Relaxed structures: In4TeSe2S

The amount of P in In4TeSe2S was varied, by putting it in place of one Se atom (site 2 of 2) in cells of 32 and 16 atoms. In each cell the atoms and the lattice relaxed.

P substituting for Se (site 2 of 2) in In4TeSe2S (P3m1), 12.5% P, spin-polarized, relaxed in PBE+D3(BJ) (GPAW):
{"group": "P3m1", "cell": {"a": 8.137, "c": 16.548}, "sites": [["In", "1a", 0, 0, 0.16], ["In", "1a", 0, 0, 0.3274], ["In", "1c", "2/3", "1/3", 0.6652], ["In", "1c", "2/3", "1/3", 0.8336], ["In", "3d", 0.0008, 0.5004, 0.1596], ["In", "3d", 0.0009, 0.5005, 0.3273], ["In", "3d", 0.157, 0.3139, 0.837], ["In", "3d", 0.1665, 0.3331, 0.6676], ["P", "1a", 0, 0, 0.9101], ["S", "1a", 0, 0, 0.6004], ["S", "3d", 0.0006, 0.5003, 0.6008], ["Se", "1c", "2/3", "1/3", 0.0846], ["Se", "3d", 0.002, 0.501, 0.905], ["Se", "3d", 0.1662, 0.3323, 0.0839], ["Te", "1c", "2/3", "1/3", 0.4182], ["Te", "3d", 0.1666, 0.3331, 0.419]]}

P substituting for Se (site 2 of 2) in In4TeSe2S (P3m1), 25% P, spin-polarized, relaxed in PBE+D3(BJ) (GPAW):
16
Lattice="4.0739 0 0 -2.037 3.5281 0 0 0 32.8411" pbc="T T T"
Se 2.037 1.176 1.461
In 0 2.352 2.721
In 0 2.352 5.496
Te 2.037 1.176 7.012
S 0 2.352 9.979
In 2.037 1.176 11.078
In 2.037 1.176 13.927
P 0 2.352 14.766
Se 2.037 1.176 17.626
In 0 2.352 18.885
In 0 2.352 21.663
Te 2.037 1.176 23.182
S 0 2.352 26.223
In 2.037 1.176 27.29
In 2.037 1.176 30.084
Se 0 2.352 31.337
